Relaxed structures: Mg2Zn3O5

A uniaxial stress strained Mg2Zn3O5 along [100]. Positive strain is tensile. Indices refer to the conventional cell of the ordered crystal (Imm2). On the cubic axes of the simpler crystal in which Mg and Zn aren't told apart, [100] is of the type <110>. The atoms and the rest of the lattice relaxed, so that the only stress is the imposed one.

Mg2Zn3O5 (Imm2), -1.5% uniaxial strain along [100], relaxed in PBEsol (VASP):
{"group": "Imm2", "cell": {"a": 3.195, "b": 16.134, "c": 4.577}, "sites": [["Mg", "4d", 0, 0.3996, 0.9994], ["O", "2b", 0, 0.5, 0.2442], ["O", "4d", 0, 0.0997, 0.2513], ["O", "4d", 0, 0.3003, 0.2489], ["Zn", "2a", 0, 0, 0.9992], ["Zn", "4d", 0, 0.1997, 0.0037]]}

Mg2Zn3O5 (Imm2), -3% uniaxial strain along [100], relaxed in PBEsol (VASP):
{"group": "Imm2", "cell": {"a": 3.146, "b": 16.097, "c": 4.634}, "sites": [["Mg", "4d", 0, 0.3996, 0.9994], ["O", "2b", 0, 0.5, 0.7572], ["O", "4d", 0, 0.0997, 0.7499], ["O", "4d", 0, 0.3003, 0.7526], ["Zn", "2a", 0, 0, 0.9993], ["Zn", "4d", 0, 0.1997, 0.9948]]}

Mg2Zn3O5 (Imm2), -4.5% uniaxial strain along [100], relaxed in PBEsol (VASP):
{"group": "Imm2", "cell": {"a": 3.098, "b": 16.068, "c": 4.688}, "sites": [["Mg", "4d", 0, 0.3996, 0.9983], ["O", "2b", 0, 0.5, 0.7586], ["O", "4d", 0, 0.0996, 0.7512], ["O", "4d", 0, 0.3004, 0.754], ["Zn", "2a", 0, 0, 0.9977], ["Zn", "4d", 0, 0.1996, 0.9933]]}

Mg2Zn3O5 (Imm2), -4.5% uniaxial strain along [100], other dimensions held, relaxed in PBEsol (VASP):
{"group": "Imm2", "cell": {"a": 3.098, "b": 16.175, "c": 4.516}, "sites": [["Mg", "4d", 0, 0.3998, 0.9972], ["O", "2b", 0, 0.5, 0.7602], ["O", "4d", 0, 0.0997, 0.7522], ["O", "4d", 0, 0.3006, 0.7556], ["Zn", "2a", 0, 0, 0.9964], ["Zn", "4d", 0, 0.1999, 0.9917]]}
